Relaxed structures from a DFT study of interstitial Mo in Ga2O3 (C2/m)

They can include metastable forms and reference structures, such as a clean host or a free molecule. Learned potentials proposed many of the starting structures, and made any amorphous part.

A periodic cell (Ga64MoO96, charge +2, atomic moments summing to 1.9 μB), relaxed in r2SCAN:
161
Lattice="0 -12.1589 0 10.8679 0 5.6456 -2.7772 -6.0795 11.2817" pbc="T T T"
O -0.308 -10.639 1.368
O -0.273 -7.587 1.366
O -0.276 -4.559 1.372
O -0.274 -1.53 1.366
Ga 0.734 -3.043 1.649
Ga 0.676 -12.155 1.68
Ga 0.673 -9.123 1.682
Ga 0.734 -6.074 1.65
O 3.5 -10.634 2.225
O 3.473 -7.529 2.238
O 3.557 -4.555 2.181
O 3.479 -1.578 2.24
O 1.194 -12.147 3.437
O 1.193 -9.132 3.439
O 1.169 -6.082 3.43
O 1.168 -3.036 3.43
Ga 4.067 -4.556 3.937
Ga 4.042 -10.635 3.988
Ga 4.049 -7.583 3.98
Ga 4.05 -1.528 3.983
O 5.026 -12.162 4.289
O 5.027 -9.108 4.279
O 5.062 -6.074 4.262
O 5.061 -3.039 4.263
Ga 0.838 -13.664 4.579
Ga 0.827 -10.641 4.605
Ga 0.837 -7.614 4.58
Ga 6.981 -6.077 4.553
Ga 0.848 -4.559 4.575
Ga 6.98 -3.04 4.556
Ga 6.905 -12.198 4.714
Ga 6.903 -9.079 4.717
O 2.731 -4.559 5.241
O 2.715 -13.666 5.29
O 8.851 -12.19 5.337
O 2.701 -10.639 5.306
O 8.855 -9.09 5.341
O 2.715 -7.612 5.288
O 8.853 -6.086 5.271
O 8.854 -3.031 5.27
O 6.815 -4.561 5.93
O 0.644 -12.17 6.009
O 0.645 -9.111 6.009
O 6.779 -7.576 6.004
O 0.667 -6.102 5.967
O 0.666 -3.018 5.968
O 6.777 -1.545 6.003
O 6.758 -10.634 6.12
Ga 2.556 -6.113 6.607
Ga 8.694 -4.558 6.648
Ga 2.554 -3.01 6.609
Ga 2.518 -12.157 6.711
Ga 8.644 -10.636 6.725
Ga 2.518 -9.126 6.712
Ga 8.692 -7.597 6.691
Ga 8.69 -1.523 6.689
O 4.421 -12.16 7.038
O -1.708 -10.635 7.007
O 4.421 -9.123 7.031
O 4.433 -6.081 7.025
O 4.433 -3.046 7.026
O -1.708 -13.723 7.056
O -1.707 -7.551 7.059
O -1.57 -4.559 7.071
Ga 5.455 -4.564 7.174
Ga -0.592 -15.173 7.331
Ga 5.421 -13.673 7.273
Ga -0.717 -12.165 7.287
Ga -0.715 -9.108 7.289
Ga 5.423 -7.612 7.273
Ga -0.589 -6.103 7.331
Ga 5.404 -10.641 7.366
O 2.088 -4.564 7.692
O 8.329 -6.073 7.819
O 8.327 -3.046 7.82
O 2.199 -13.717 7.868
O 8.312 -12.177 7.864
O 2.174 -10.643 7.868
O 8.311 -9.1 7.867
O 2.199 -7.565 7.869
O 6.02 -4.567 8.908
O 5.924 -13.653 9.042
O 5.92 -7.634 9.043
O -0.131 -15.225 9.11
O -0.215 -12.162 9.051
O 5.904 -10.644 9.121
O -0.212 -9.11 9.052
O -0.125 -6.05 9.11
Ga 2.462 -4.57 9.405
Ga 8.896 -6.103 9.548
Ga 8.897 -3.017 9.547
Ga 2.656 -13.707 9.649
Ga 8.779 -12.15 9.63
Ga 2.668 -10.646 9.63
Ga 8.781 -9.13 9.631
Ga 2.653 -7.585 9.651
O 9.807 -13.645 9.919
O 3.652 -12.183 9.928
O 9.783 -10.641 9.924
O 3.651 -9.107 9.924
O 9.807 -7.634 9.921
O 9.8 -4.56 9.945
O 3.638 -15.301 9.976
O 3.636 -5.989 9.98
Ga 5.703 -15.201 10.056
Ga 5.692 -6.088 10.062
Ga -0.559 -13.666 10.22
Ga -0.561 -10.635 10.207
Ga -0.56 -7.607 10.222
Ga -0.606 -16.717 10.268
Ga 5.55 -12.163 10.26
Ga 5.549 -9.125 10.259
O 7.554 -15.168 10.88
O 1.3 -13.669 10.933
O 7.439 -12.171 10.934
O 1.321 -10.637 10.916
O 7.439 -9.106 10.934
O 1.301 -7.604 10.938
O 7.554 -6.117 10.881
O 1.414 -16.719 10.985
O 5.59 -4.562 11.313
O -0.769 -15.211 11.63
O 5.397 -13.739 11.626
O -0.742 -12.152 11.6
O -0.74 -9.117 11.603
O 5.394 -7.535 11.621
O -0.766 -6.062 11.63
Mo 3.575 -16.711 11.735
O 5.386 -10.638 11.65
Ga 7.573 -4.562 12.066
Ga 7.266 -13.667 12.301
Ga 1.148 -12.144 12.306
Ga 7.257 -10.636 12.339
Ga 1.148 -9.125 12.31
Ga 7.267 -7.601 12.295
Ga 1.022 -15.129 12.418
Ga 1.029 -6.138 12.418
O 2.912 -15.1 12.7
O 3.054 -12.159 12.666
O 3.056 -9.105 12.664
O 2.92 -6.157 12.714
Ga 4.039 -10.632 12.937
Ga 4.052 -13.684 12.954
Ga 4.054 -7.58 12.955
Ga 5.301 -16.698 13.443
O 6.807 -15.356 13.47
O 6.908 -12.183 13.482
O 6.907 -9.084 13.48
O 6.8 -5.908 13.467
O 4.556 -13.715 14.721
O 4.566 -10.637 14.688
O 4.551 -7.561 14.724
O 4.601 -16.717 15.068
Ga 7.408 -9.108 15.249
Ga 7.378 -15.195 15.293
Ga 7.407 -12.159 15.251
Ga 7.371 -6.074 15.287
O 8.381 -16.716 15.518
O 8.399 -13.697 15.494
O 8.396 -10.634 15.521
O 8.399 -7.569 15.492

A periodic cell (Ga64MoO96, charge +6), relaxed in r2SCAN:
161
Lattice="0 -12.1589 0 10.8679 0 5.6456 -2.7772 -6.0795 11.2817" pbc="T T T"
O -0.306 -10.636 1.441
O -0.304 -7.587 1.44
O -0.32 -4.569 1.419
O -0.321 -1.494 1.42
Ga 0.65 -9.111 1.496
Ga 0.714 -12.166 1.704
Ga 0.714 -6.055 1.702
Ga 0.671 -3.031 1.662
O 3.497 -4.567 2.193
O 3.498 -1.493 2.193
O 3.487 -10.472 2.369
O 3.482 -7.751 2.382
O 1.262 -9.116 3.376
Mo 3.188 -9.115 3.427
O 1.202 -3.031 3.436
O 1.16 -12.105 3.49
O 1.159 -6.116 3.489
Ga 4.005 -4.57 3.952
Ga 4.008 -1.495 3.952
O 5.131 -12.206 4.154
O 5.129 -6.016 4.154
O 4.995 -3.032 4.234
O 4.911 -9.114 4.311
Ga 7.042 -12.24 4.512
Ga 7.074 -9.111 4.541
Ga 7.04 -5.981 4.516
Ga 0.809 -13.685 4.582
Ga 0.808 -4.538 4.583
Ga 6.907 -3.032 4.616
Ga 0.639 -10.706 4.685
Ga 0.643 -7.519 4.682
Ga 4.639 -10.872 5.25
O 2.802 -10.435 5.17
O 2.801 -7.792 5.169
Ga 4.639 -7.354 5.243
O 2.713 -13.602 5.319
O 8.812 -12.094 5.317
O 8.834 -9.11 5.335
O 8.813 -6.126 5.318
O 2.713 -4.62 5.319
O 8.81 -3.032 5.349
O 6.545 -10.598 5.919
O 0.616 -9.111 5.925
O 6.543 -7.621 5.921
O 0.639 -12.117 6.039
O 0.639 -6.105 6.037
O 6.765 -4.563 5.985
O 0.677 -3.03 5.997
O 6.764 -1.502 5.987
Ga 8.693 -10.648 6.702
Ga 2.481 -9.109 6.731
Ga 8.694 -7.575 6.702
Ga 8.637 -4.535 6.737
Ga 2.555 -3.027 6.662
Ga 8.637 -1.53 6.737
Ga 2.438 -12.214 6.784
Ga 2.437 -6.001 6.785
O 4.476 -11.99 6.912
O 4.473 -6.228 6.909
O -1.685 -10.642 6.987
O 4.522 -9.109 7.025
O -1.686 -7.579 6.983
O 4.445 -3.029 7.012
O -1.684 -13.695 7.054
O -1.682 -4.522 7.052
Ga -0.652 -15.187 7.324
Ga 5.44 -13.65 7.287
Ga -0.74 -12.16 7.34
Ga -0.742 -9.109 7.296
Ga -0.743 -6.06 7.335
Ga 5.438 -4.568 7.282
Ga 5.629 -10.566 7.58
Ga 5.62 -7.646 7.58
O 8.196 -12.121 7.846
O 2.179 -10.632 7.819
O 8.125 -9.114 7.804
O 2.18 -7.585 7.818
O 8.198 -6.104 7.845
O 2.198 -13.701 7.882
O 2.196 -4.513 7.88
O 8.259 -3.033 7.9
O -0.199 -9.11 9.044
O -0.19 -15.189 9.115
O 5.82 -13.635 9.074
O -0.213 -12.139 9.097
O -0.214 -6.084 9.092
O 5.823 -4.587 9.07
O 6.025 -10.608 9.281
O 6.027 -7.612 9.278
Ga 2.734 -13.643 9.622
Ga 8.71 -12.16 9.631
Ga 2.635 -10.604 9.617
Ga 8.615 -9.11 9.616
Ga 2.633 -7.612 9.618
Ga 8.71 -6.062 9.63
Ga 2.733 -4.573 9.618
Ga 8.786 -3.032 9.665
O 9.694 -10.6 9.841
O 9.695 -7.622 9.838
O 9.769 -13.648 9.922
O 3.663 -12.097 9.877
O 3.67 -9.107 9.853
O 3.664 -6.119 9.874
O 9.769 -4.574 9.923
O 3.623 -15.188 10.02
Ga -0.594 -16.736 10.206
Ga 5.565 -15.19 10.23
Ga -0.594 -13.646 10.21
Ga -0.605 -10.601 10.209
Ga -0.605 -7.619 10.209
Ga 5.546 -12.171 10.347
Ga 5.547 -6.047 10.345
Ga 5.518 -9.11 10.452
O 1.355 -16.778 10.922
O 7.416 -15.189 10.939
O 1.356 -13.603 10.927
O 1.289 -10.603 10.899
O 1.288 -7.615 10.901
O 7.428 -12.183 10.984
O 7.422 -9.11 11.031
O 7.43 -6.037 10.983
O -0.772 -9.11 11.624
O -0.65 -15.189 11.66
O 5.35 -13.677 11.658
O -0.716 -12.215 11.69
O 5.351 -10.645 11.717
O 5.351 -7.573 11.717
O -0.717 -6.005 11.689
O 5.351 -4.542 11.657
Ga 1.304 -15.192 11.934
Ga 1.153 -12.034 12.234
Ga 1.153 -6.183 12.237
Ga 1.083 -9.11 12.344
Ga 7.271 -13.679 12.356
Ga 7.26 -10.636 12.405
Ga 7.26 -7.583 12.405
Ga 7.272 -4.54 12.353
O 2.99 -9.111 12.637
O 2.994 -12.162 12.677
O 2.996 -6.057 12.674
O 2.977 -15.188 12.765
Ga 4.03 -16.714 12.955
Ga 4.03 -13.661 12.956
Ga 3.986 -10.62 12.972
Ga 3.986 -7.601 12.971
O 6.878 -15.189 13.508
O 6.918 -12.172 13.532
O 6.941 -9.109 13.538
O 6.919 -6.047 13.531
O 4.527 -16.708 14.723
O 4.525 -13.672 14.725
O 4.587 -10.571 14.698
O 4.585 -7.651 14.697
Ga 7.403 -15.188 15.248
Ga 7.399 -12.156 15.295
Ga 7.352 -9.109 15.314
Ga 7.4 -6.061 15.294
O 8.377 -16.693 15.635
O 8.377 -13.684 15.634
O 8.371 -10.631 15.596
O 8.371 -7.587 15.597

A periodic cell (Ga64MoO96, charge +3, atomic moments summing to 2.8 μB), relaxed in r2SCAN:
161
Lattice="0 -12.1589 0 10.8679 0 5.6456 -2.7772 -6.0795 11.2817" pbc="T T T"
O -0.302 -7.6 1.35
O -0.301 -1.522 1.348
O -0.319 -10.641 1.351
O -0.304 -4.562 1.374
Ga 0.707 -6.081 1.638
Ga 0.706 -3.042 1.637
Ga 0.662 -12.157 1.686
Ga 0.661 -9.125 1.688
O 3.499 -10.637 2.221
O 3.55 -4.558 2.188
O 3.462 -7.512 2.254
O 3.464 -1.602 2.253
O 1.18 -12.147 3.438
O 1.18 -9.132 3.44
O 1.124 -6.085 3.421
O 1.126 -3.036 3.42
Ga 4.074 -4.556 3.937
Ga 4.028 -10.637 3.991
Ga 4.046 -7.578 3.99
Ga 4.048 -1.534 3.989
O 5.014 -12.163 4.277
O 5.012 -9.109 4.275
O 5.06 -6.073 4.274
O 5.061 -3.039 4.274
Ga 0.822 -13.665 4.576
Ga 0.813 -10.641 4.612
Ga 0.822 -7.615 4.58
Ga 6.968 -6.076 4.571
Ga 0.833 -4.559 4.567
Ga 6.969 -3.038 4.572
Ga 6.897 -12.187 4.651
Ga 6.894 -9.086 4.651
O 2.726 -4.559 5.221
O 2.713 -13.665 5.284
O 8.829 -12.152 5.282
O 2.694 -10.639 5.306
O 8.827 -9.123 5.283
O 2.713 -7.611 5.287
O 8.842 -6.091 5.274
O 8.843 -3.026 5.273
O 0.668 -3.006 5.948
O 0.638 -12.165 6.004
O 6.755 -10.639 6.016
O 0.639 -9.113 6.005
O 6.771 -7.59 5.992
O 0.668 -6.113 5.951
O 6.797 -4.559 5.975
O 6.772 -1.526 5.991
Ga 2.572 -6.114 6.577
Ga 2.573 -3.003 6.575
Ga 2.517 -12.154 6.708
Ga 8.635 -10.639 6.698
Ga 2.517 -9.127 6.709
Ga 8.662 -7.599 6.678
Ga 8.676 -4.559 6.652
Ga 8.663 -1.519 6.677
O 4.427 -12.163 7.03
O -1.716 -10.636 7.003
O 4.427 -9.119 7.028
O -1.693 -13.728 7.06
O -1.695 -7.546 7.061
O 4.441 -6.067 7.059
O -1.487 -4.558 7.122
O 4.441 -3.057 7.058
Ga 5.427 -13.675 7.281
Ga -0.715 -12.157 7.288
Ga 5.416 -10.641 7.315
Ga -0.715 -9.113 7.29
Ga 5.426 -7.607 7.282
Ga 5.476 -4.562 7.275
Ga -0.534 -15.148 7.35
Ga -0.535 -6.127 7.353
O 2.056 -4.559 7.633
O 8.285 -12.168 7.839
O 8.284 -9.111 7.839
O 8.289 -6.075 7.824
O 8.289 -3.045 7.824
O 2.188 -13.719 7.853
O 2.176 -10.641 7.866
O 2.191 -7.561 7.857
O -0.095 -15.218 9.133
O 5.909 -13.669 9.062
O -0.203 -12.161 9.051
O 5.912 -10.643 9.083
O -0.202 -9.114 9.052
O 5.907 -7.616 9.062
O -0.091 -6.058 9.134
O 5.926 -4.563 9.075
Ga 2.391 -4.569 9.339
Ga 8.874 -6.109 9.543
Ga 8.872 -3.012 9.544
Ga 2.623 -13.692 9.637
Ga 8.759 -12.146 9.608
Ga 2.664 -10.645 9.63
Ga 8.76 -9.136 9.607
Ga 2.623 -7.597 9.641
O 9.78 -13.642 9.915
O 3.646 -12.186 9.926
O 9.765 -10.641 9.907
O 3.646 -9.103 9.926
O 9.78 -7.639 9.916
O 3.578 -15.303 9.969
O 3.579 -5.985 9.974
O 9.756 -4.561 9.984
Ga 5.628 -15.167 10.157
Ga -0.546 -13.653 10.234
Ga 5.544 -12.151 10.233
Ga -0.564 -10.638 10.206
Ga 5.545 -9.135 10.232
Ga -0.549 -7.622 10.236
Ga 5.625 -6.118 10.156
Ga -0.588 -16.717 10.299
O 7.521 -15.195 10.899
O 7.424 -12.181 10.927
O 1.317 -10.639 10.918
O 7.425 -9.101 10.926
O 7.521 -6.089 10.899
O 1.385 -16.721 10.958
O 1.302 -13.662 10.958
O 1.301 -7.615 10.959
O -0.767 -15.207 11.648
O 5.392 -13.767 11.641
O -0.751 -12.151 11.606
O 5.384 -10.64 11.637
O -0.751 -9.126 11.606
O 5.392 -7.509 11.64
O -0.767 -6.07 11.646
O 5.46 -4.557 11.599
Mo 3.394 -16.716 11.656
Ga 7.729 -4.564 12.03
Ga 7.284 -13.658 12.3
Ga 1.142 -12.135 12.313
Ga 7.253 -10.639 12.337
Ga 1.142 -9.14 12.315
Ga 7.284 -7.622 12.295
Ga 1.011 -15.107 12.461
Ga 1.013 -6.166 12.458
O 2.922 -15.117 12.734
O 3.05 -12.15 12.666
O 3.051 -9.119 12.667
O 2.923 -6.153 12.739
Ga 4.047 -10.634 12.946
Ga 4.03 -13.672 12.955
Ga 4.032 -7.596 12.956
Ga 5.571 -16.713 13.477
O 6.897 -15.343 13.504
O 6.902 -12.188 13.479
O 6.9 -9.089 13.477
O 6.894 -5.929 13.502
O 4.552 -13.703 14.714
O 4.562 -10.636 14.705
O 4.555 -7.57 14.714
O 4.442 -16.715 14.814
Ga 7.396 -9.122 15.249
Ga 7.439 -15.184 15.338
Ga 7.396 -12.158 15.251
Ga 7.438 -6.092 15.335
O 8.417 -16.718 15.539
O 8.421 -13.675 15.504
O 8.39 -10.639 15.518
O 8.419 -7.602 15.502

A periodic cell (Ga64MoO96, charge +5, atomic moments summing to 0.9 μB), relaxed in r2SCAN:
161
Lattice="0 -12.1589 0 10.8679 0 5.6456 -2.7772 -6.0795 11.2817" pbc="T T T"
O -0.321 -10.65 1.416
O -0.313 -7.598 1.418
O -0.316 -4.572 1.416
O -0.315 -1.507 1.419
Ga 0.647 -9.131 1.517
Ga 0.708 -12.167 1.695
Ga 0.705 -6.07 1.69
Ga 0.68 -3.039 1.666
O 3.522 -4.566 2.2
O 3.495 -1.493 2.216
O 3.511 -10.443 2.259
O 3.475 -7.655 2.377
O 1.198 -9.119 3.372
Mo 3.183 -8.991 3.445
O 1.205 -3.04 3.44
O 1.159 -12.118 3.48
O 1.154 -6.126 3.477
Ga 4.025 -4.599 3.958
Ga 4.016 -1.529 3.966
O 5.152 -12.245 4.147
O 5.142 -6.049 4.183
O 5.012 -3.058 4.243
O 5.013 -9.131 4.317
Ga 7.059 -12.251 4.508
Ga 7.068 -9.129 4.508
Ga 7.052 -5.991 4.513
Ga 0.82 -13.685 4.582
Ga 0.672 -10.687 4.649
Ga 0.82 -4.554 4.581
Ga 6.928 -3.039 4.611
Ga 0.635 -7.542 4.659
Ga 4.644 -10.865 5.165
O 2.817 -10.408 5.16
O 2.824 -7.77 5.186
O 2.72 -13.611 5.324
O 8.827 -12.116 5.313
O 8.831 -9.119 5.319
Ga 4.692 -7.423 5.266
O 8.829 -6.115 5.31
O 2.722 -4.627 5.315
O 8.826 -3.036 5.34
O 6.58 -10.62 5.926
O 0.632 -9.108 5.939
O 6.606 -7.608 5.95
O 0.661 -12.105 6.032
O 0.651 -6.115 6.023
O 6.777 -4.558 5.983
O 0.687 -3.034 5.996
O 6.777 -1.51 5.984
Ga 8.677 -10.656 6.692
Ga 2.491 -9.106 6.738
Ga 8.685 -7.586 6.685
Ga 8.646 -4.543 6.726
Ga 2.557 -3.032 6.677
Ga 8.646 -1.536 6.734
Ga 2.456 -12.212 6.787
Ga 2.461 -6.019 6.771
O 4.479 -11.978 6.878
O 4.5 -6.221 6.915
O -1.67 -13.685 7.038
O -1.669 -10.64 7.002
O 4.544 -9.056 7.024
O -1.674 -7.584 6.985
O -1.671 -4.525 7.038
O 4.453 -3.021 7.006
Ga -0.649 -15.185 7.319
Ga 5.443 -13.636 7.274
Ga -0.715 -12.158 7.342
Ga -0.722 -9.109 7.309
Ga -0.727 -6.061 7.327
Ga 5.446 -4.559 7.279
Ga 5.608 -10.546 7.548
Ga 5.661 -7.609 7.598
O 8.213 -12.134 7.846
O 2.207 -10.628 7.826
O 8.135 -9.121 7.805
O 2.188 -7.584 7.831
O 8.201 -6.108 7.84
O 2.208 -13.697 7.891
O 2.211 -4.528 7.871
O 8.27 -3.041 7.893
O -0.169 -15.185 9.099
O 5.837 -13.627 9.059
O -0.188 -12.15 9.102
O -0.182 -9.108 9.06
O -0.202 -6.081 9.083
O 5.846 -4.585 9.066
O 5.997 -10.603 9.256
O 6.049 -7.606 9.298
Ga 8.73 -12.165 9.627
Ga 2.646 -10.607 9.631
Ga 8.623 -9.12 9.612
Ga 2.616 -7.599 9.644
Ga 8.71 -6.062 9.624
Ga 2.727 -4.574 9.621
Ga 2.707 -13.657 9.651
Ga 8.796 -3.038 9.658
O 9.683 -7.623 9.844
O 9.78 -13.657 9.922
O 3.661 -12.113 9.882
O 9.704 -10.604 9.852
O 3.666 -9.097 9.864
O 3.675 -6.116 9.865
O 9.777 -4.58 9.916
O 3.641 -15.193 9.988
Ga -0.577 -16.728 10.201
Ga 5.572 -15.185 10.219
Ga -0.582 -13.66 10.231
Ga -0.585 -10.61 10.224
Ga -0.577 -7.602 10.234
Ga 5.552 -12.169 10.332
Ga 5.518 -9.109 10.447
Ga 5.55 -6.041 10.352
O 1.347 -16.772 10.9
O 7.426 -15.187 10.93
O 1.302 -10.616 10.913
O 1.29 -7.591 10.941
O 1.354 -13.647 10.975
O 7.439 -12.173 10.971
O 7.427 -9.12 11.027
O 7.439 -6.035 10.985
O -0.693 -15.175 11.628
O 5.369 -13.672 11.646
O -0.762 -9.118 11.634
O -0.717 -12.201 11.685
O 5.358 -10.643 11.71
O 5.36 -7.574 11.721
O -0.729 -6.021 11.676
O 5.364 -4.54 11.654
Ga 1.265 -15.259 12.031
Ga 7.283 -13.675 12.343
Ga 1.156 -12.06 12.26
Ga 1.093 -9.093 12.346
Ga 7.278 -10.633 12.396
Ga 7.272 -7.585 12.402
Ga 1.116 -6.091 12.353
Ga 7.28 -4.541 12.354
O 2.998 -9.108 12.641
O 3.017 -15.177 12.736
O 3.011 -12.159 12.68
O 3.004 -6.053 12.662
Ga 4.049 -13.658 12.95
Ga 4.032 -16.712 12.95
Ga 3.996 -10.617 12.969
Ga 3.986 -7.593 12.968
O 6.897 -15.185 13.499
O 6.927 -12.167 13.519
O 6.956 -9.111 13.539
O 6.935 -6.052 13.528
O 4.563 -16.735 14.709
O 4.558 -13.67 14.718
O 4.593 -10.58 14.694
O 4.597 -7.662 14.69
Ga 7.409 -15.188 15.246
Ga 7.41 -12.155 15.282
Ga 7.381 -9.11 15.315
Ga 7.415 -6.065 15.291
O 8.39 -16.694 15.608
O 8.387 -13.68 15.607
O 8.39 -10.636 15.59
O 8.393 -7.588 15.593

A periodic cell (Ga32MoO48, charge +4, atomic moments summing to 1.9 μB), relaxed in r2SCAN:
81
Lattice="7.5168 1.5199 -5.6385 -6.1282 7.5993 -0.0024 4.7396 7.5993 5.6432" pbc="T T T"
O 3.355 6.14 -5.286
Ga 5.33 6.111 -4.816
Ga 5.254 3.111 -4.495
O 0.976 7.601 -4.282
O 7.139 3.068 -4.248
Ga 1.937 6.069 -4.12
Ga 8.13 4.577 -3.962
Ga 1.978 9.121 -4.029
O 4.866 1.557 -3.438
O 4.852 4.778 -3.42
O 4.98 7.527 -3.401
O 2.463 6.014 -2.297
O 8.42 7.629 -2.274
Ga 6.467 7.814 -2.335
O 2.547 9.037 -2.283
O 2.479 3.046 -2.212
O 2.582 12.172 -2.222
Mo 4.454 6 -2
Ga -0.827 6.116 -1.747
Ga -0.771 9.186 -1.679
Ga 5.388 10.634 -1.638
O 0.121 4.567 -1.411
O 6.378 6.077 -1.399
O 0.194 7.609 -1.378
O 0.353 10.624 -1.444
O 6.384 12.176 -1.419
O 6.466 9.218 -1.229
Ga 2.251 10.559 -1.196
Ga 2.119 1.514 -1.106
Ga 1.97 4.452 -1.053
Ga 8.395 6.073 -1.052
Ga 2.086 7.637 -1.055
Ga 8.37 9.258 -0.944
O 4.021 7.37 -0.48
Ga 6.021 4.416 -0.359
O 4.138 4.619 -0.419
O 10.18 9.115 -0.363
O 4.019 10.616 -0.367
O 4.061 13.662 -0.38
O -2.086 6.165 -0.348
O -2.091 9.181 -0.341
O 2.002 6.009 0.189
O -4.167 7.627 0.334
O 8.12 7.598 0.305
O 1.976 9.051 0.333
O 1.858 12.156 0.277
O 1.954 3.055 0.35
O 8.135 10.704 0.428
Ga -2.288 7.657 0.95
Ga 3.885 6.088 1.049
Ga 3.841 9.088 1.015
Ga 3.898 12.134 0.996
Ga 3.827 15.229 1.047
Ga -2.349 10.613 1.099
O 5.88 5.91 1.284
O -0.266 10.769 1.286
O 5.754 12.113 1.349
O -0.338 4.62 1.41
O 5.724 9.071 1.382
Ga 0.785 6.082 1.474
O -0.376 7.558 1.529
Ga 6.759 7.556 1.595
Ga 0.661 9.147 1.672
Ga 6.735 10.585 1.665
Ga 0.945 12.164 1.923
O 3.384 10.651 2.142
O 3.407 13.645 2.135
O 3.458 4.575 2.165
O 3.466 7.56 2.173
O -2.569 9.088 2.213
O 1.145 9.192 3.439
O 1.099 15.188 3.387
O 1.287 12.179 3.628
Ga 3.899 10.617 3.912
Ga -2.132 12.161 3.932
Ga 3.985 7.611 3.954
O 4.953 9.141 4.225
O -1.145 13.682 4.193
Ga 0.717 13.742 4.623
Ga 0.735 10.647 4.678
O 2.66 10.622 5.321

A periodic cell (Ga32MoO48, charge +4, atomic moments summing to 1.9 μB), relaxed in r2SCAN:
81
Lattice="7.5168 1.5199 -5.6385 -6.1282 7.5993 -0.0024 4.7396 7.5993 5.6432" pbc="T T T"
O 3.392 6.073 -5.314
Ga 5.326 3.062 -4.633
Ga 5.233 6.037 -4.582
O 7.219 3.076 -4.294
O 1.123 7.591 -4.334
Ga 2.075 9.137 -4.063
Ga 2.049 6.049 -3.992
O 4.926 7.585 -3.493
O 5.031 1.367 -3.357
O 4.971 4.545 -3.445
O 2.629 2.927 -2.283
O 2.514 9.138 -2.282
O 2.619 12.222 -2.265
O 2.619 6.072 -2.25
Mo -1.652 7.181 -2.157
O 8.868 7.621 -2
Ga 5.442 4.67 -1.679
Ga 5.44 7.641 -1.725
Ga 5.454 10.66 -1.713
Ga -0.464 9.327 -1.607
O 6.418 12.195 -1.465
O 0.4 4.54 -1.443
O 6.467 6.154 -1.43
O 0.225 7.531 -1.415
O 6.445 9.138 -1.446
O 0.405 10.828 -1.375
Ga 2.305 4.464 -1.21
Ga 2.296 7.624 -1.156
Ga 2.125 1.527 -1.053
Ga 2.295 10.686 -1.12
Ga 8.331 6.051 -0.99
Ga 8.306 9.177 -0.996
O -1.981 8.86 -0.565
O 4.091 4.545 -0.396
O -1.952 6.082 -0.413
O 4.106 7.576 -0.406
O 4.109 10.618 -0.414
O 4.116 13.633 -0.366
Ga -0.033 5.919 -0.309
O 10.236 9.197 -0.343
O -4.109 7.566 0.246
O 2.002 9.105 0.25
O 2.086 2.975 0.299
O 1.922 6.079 0.251
O 8.174 10.646 0.348
O 2.062 12.172 0.343
O 8.179 7.629 0.377
Ga 4.042 15.22 0.79
Ga 3.956 6.075 0.949
Ga -2.228 7.579 1.044
Ga 3.86 9.118 0.998
Ga 3.947 12.098 0.99
Ga -2.233 10.676 1.068
O -0.184 4.706 1.289
O 5.812 6.013 1.322
O -0.19 7.424 1.286
O 5.765 9.092 1.33
O -0.327 10.583 1.289
O 5.818 12.125 1.357
Ga 6.726 7.569 1.504
Ga 0.726 3.071 1.611
Ga 0.701 9.066 1.609
Ga 6.795 10.594 1.613
Ga 0.704 12.091 1.625
Ga 1.063 6.109 1.926
O 3.425 4.61 2.127
O 3.414 7.556 2.109
O -2.531 9.098 2.127
O 3.564 13.721 2.09
O 3.514 10.635 2.159
O 1.167 9.108 3.39
O 1.136 12.19 3.412
O 1.135 15.084 3.351
Ga 3.945 7.657 3.87
Ga 4.017 10.706 3.924
Ga -2.164 12.151 3.886
O 5.002 9.132 4.164
O -1.229 13.709 4.173
Ga 0.815 10.638 4.535
Ga 0.572 13.575 4.633
O 2.707 10.695 5.275
